Crystal record: NbWCr4 (Pmma)

This crystal was derived from WCr2 (Fd-3m) by making a 2 + 2 superlattice of W and Mo (001) planes, then replacing Mo by Nb.

Method
Structure relaxed by PBEsol in the program VASP. Also run on that structure: r2SCAN (VASP). Relaxed separately: the machine-learned potential PET-OMat-S.

Computing times, on virtual CPUs of a shared AMD EPYC server
Method | k-points | One run
PBEsol (VASP) | 7×7×5 | 2.6 min on 6 CPUs
r2SCAN (VASP) | 7×7×5 | 8.7 min on 2 CPUs
PET-OMat-S | n/a | under 1 s on 1 CPU
One run is the wall time to compute the 12-atom cell from scratch, at fixed geometry with those k-points, plus any analysis of its bands, orbitals and charges, which differs between methods.

The properties listed below are for a state with no moment on Cr. The density of states is a broadened average over interpolated bands, and can be 20% or more from the value at the Fermi level itself.

Properties
Property | Method and value
Formation energy (eV/atom) | PBEsol gives 0.020, PET-OMat-S gives 0.025
Volume per atom (Å³) | PBEsol gives 13.08, PET-OMat-S gives 13.54
Bulk modulus (GPa) | PET-OMat-S gives 228
Density of states within 0.4 eV of E_F (states/eV per atom) | PBEsol gives 1.24, r2SCAN gives 1.14

It has no band gap in PBEsol, and the states at the Fermi level are mainly Cr d.

Stability
At 0 K, PET-OMat-S finds no imaginary vibration in a supercell of 48 atoms.

Structure
The crystal is orthorhombic (Pmma). Its primitive cell in fractional coordinates:
a, b, c = 4.813, 4.799, 6.798 Å; α, β, γ = 90°, 90°, 90°
Cr 0.7484 0 0.1213
Cr 0.2516 0.5 0.6287
Cr 0.5 0.75 0.375
Cr 0 0.25 0.875
Cr 0.2516 0 0.1213
Cr 0.7484 0.5 0.6287
Cr 0.5 0.25 0.375
Cr 0 0.75 0.875
Nb 0 0.5 0.2476
Nb 0 0 0.5024
W 0.5 0 0.7536
W 0.5 0.5 0.9964